Crystal record: SnSi5 (P31m)

The starting structure is that of Si (P6_3/mmc), with 1/6 of the Si replaced by Sn in one ordered arrangement.

Structure relaxed by PBE in the program GPAW. Also run on that structure: G0W0@PBE (VASP). Relaxed separately: the machine-learned potential PET-OMat-S and r2SCAN (VASP).

Computing times, on virtual CPUs of a shared server
Method | k-points | One run
PBE (GPAW) | 4×4×4 | 2.3 min on 2 CPUs
r2SCAN (VASP) | 4×4×4 | not given
HSE03 (VASP) | 2×2×2 | not given
G0W0@PBE (VASP) | 2×2×2 | not given
PET-OMat-S | n/a | under 1 s on 1 CPU
One run is the wall time to compute the 12-atom cell from scratch, at fixed geometry with those k-points, plus any analysis of its bands, orbitals and charges, which differs between methods.

The G0W0@PBE gap is rough, as its k-mesh is coarse.

Property | Method and value
Band gap (eV) | PBE gives 0.27, G0W0@PBE gives 0.68, r2SCAN gives 0.42
Formation energy (eV/atom) | PBE gives 0.096, PET-OMat-S gives 0.093, r2SCAN gives 0.101
Volume per atom (Å³) | PBE gives 22.68, PET-OMat-S gives 22.63, r2SCAN gives 22.22
Bulk modulus (GPa) | PBE gives 76, PET-OMat-S gives 75
Shear modulus (GPa) | PBE gives 51, PET-OMat-S gives 48
Highest TO phonon at Γ (cm⁻¹) | PBE gives 489, PET-OMat-S gives 490

At 0 K, PBE finds no imaginary vibration at the zone centre. In PBE it is unstable against its elements.

The crystal is trigonal (P31m). Its primitive cell in fractional coordinates:
a, b, c = 6.903, 6.903, 6.595 Å; α, β, γ = 90°, 90°, 120°
Si 0.3271 0 0.5628
Si 0.3333 0.6667 0.4604
Si 0.3095 0 0.9236
Si 0 0 0.0621
Si 0 0.3271 0.5628
Si 0 0 0.4282
Si 0 0.3095 0.9236
Si 0.6729 0.6729 0.5628
Si 0.6667 0.3333 0.4604
Si 0.6905 0.6905 0.9236
Sn 0.3333 0.6667 0.0648
Sn 0.6667 0.3333 0.0648